Crystal record: Ni2SeTe (P-3m1)

This crystal was modelled from Cr2SeTe (P-3m1; itself made from CrTe by substitution) by replacing Cr by Ni.

Method
Structure relaxed by PBE in the program GPAW. Relaxed separately: the machine-learned potential PET-OMat-S.

Computing times, on virtual CPUs of a shared server
Method | k-points | One run
PBE (GPAW) | 10×10×3 | 1.7 min on 4 CPUs
SCAN (VASP) | 10×10×3 | not given
PET-OMat-S | n/a | under 1 s on 1 CPU
One run is the wall time to compute the 8-atom cell from scratch, at fixed geometry with those k-points, plus any analysis of its bands, orbitals and charges, which differs between methods.

The density of states is a broadened average over interpolated bands, and can be 20% or more from the value at the Fermi level itself. The properties listed below are for a state with no moment on Ni.

Properties
Property | Method and value
Formation energy (eV/atom) | PBE gives −0.186, PET-OMat-S gives −0.189
Volume per atom (Å³) | PBE gives 16.99, PET-OMat-S gives 16.96
Bulk modulus (GPa) | PET-OMat-S gives 101
Density of states at E_F (states/eV per atom) | PBE gives 0.60

It has no band gap in PBE. With 14×14×4 k-points in place of 10×10×3, PBE gives a density of states at E_F of 0.65 states/eV per atom. Local-orbital PW91 in the program SIESTA disagrees on the formation energy, giving −0.056 eV/atom.

Stability
At 0 K, PET-OMat-S finds no imaginary vibration in a supercell of 32 atoms.

Structure
The crystal is trigonal (P-3m1). Its primitive cell in extended XYZ format, in Å:
8
Lattice="1.9383 -3.3572 0 1.9383 3.3572 0 0 0 10.4455" pbc="T T T"
Ni 0 0 0
Ni 0 0 2.541
Ni 0 0 5.223
Ni 0 0 7.905
Se 1.938 1.119 1.22
Se 1.938 -1.119 9.225
Te 1.938 -1.119 3.842
Te 1.938 1.119 6.604